Monoclinic TaNi6Cu5 from first principles

The starting structure is a calculated one from the Alexandria database (agm006136445).

How was it computed?
We optimised the atoms and lattice with plane-wave r2SCAN in our DFT code, keeping the symmetry. We then ran the hybrid HSE06 (our DFT code) on the result. For comparison we relaxed it with PBEsol (our DFT code) and the machine-learned potential SevenNet-l3i5.

Computing times, on virtual CPUs of a shared AMD EPYC server
Method | k-points | One run
r2SCAN (our DFT code) | 7×6×5 | 1.9 min on 1 CPU
r2SCAN (VASP) | 7×6×5 | not given
PBEsol (our DFT code) | 7×6×5 | 71 s on 1 CPU
r2SCAN+rVV10 (our DFT code) | 7×6×5 | 57 s on 1 CPU
HSE06 (our DFT code) | 7×6×5 | 2.2 min on 8 CPUs
HSEsol (our DFT code) | 7×6×5 | 66 s on 8 CPUs
SevenNet-l3i5 | n/a | under 1 s on 1 CPU
One run is the wall time to compute the 12-atom cell from scratch, at fixed geometry with those k-points, plus any analysis of its bands, orbitals and charges, which differs between methods.

The properties listed below are for a state with no moment on Ni. HSE06 tends to make a metal's bands too wide and its moments too large, so a GGA is often nearer to measurement. The density of states is a broadened average over interpolated bands, and can be 20% or more from the value at the Fermi level itself.

What does the calculation predict?
Property | r2SCAN | HSE06 | PBEsol | SevenNet-l3i5
Formation energy (eV/atom) | −0.034 | n/a | −0.070 | −0.104
Volume per atom (Å³) | 11.40 | n/a | 11.29 | 11.66
Bulk modulus (GPa) | n/a | n/a | 206 | 180
Density of states within 0.4 eV of E_F (states/eV per atom) | 0.61 | 0.31 | 0.66 | n/a
Shear modulus (GPa) | n/a | n/a | 77 | 64
Debye temperature from elasticity (K) | n/a | n/a | 404 | 372

It has no band gap in r2SCAN. It has none in HSE06 or HSEsol either.

What is known of its stability?
At 0 K, PBEsol finds no imaginary vibration at the zone centre.

Where are the atoms?
The crystal is monoclinic (P2/m). Its primitive cell in fractional coordinates:
a, b, c = 4.274, 5.213, 6.156 Å; α, β, γ = 90°, 94.41°, 90°
Ni 0.5 0.2572 0
Ni 0.5 0.7428 0
Ni 0.1542 0.2526 0.335
Ni 0.8458 0.7474 0.665
Ni 0.8458 0.2526 0.665
Ni 0.1542 0.7474 0.335
Cu 0 0.5 0
Cu 0.3494 0 0.6638
Cu 0.6506 0 0.3362
Cu 0.3435 0.5 0.6677
Cu 0.6565 0.5 0.3323
Ta 0 0 0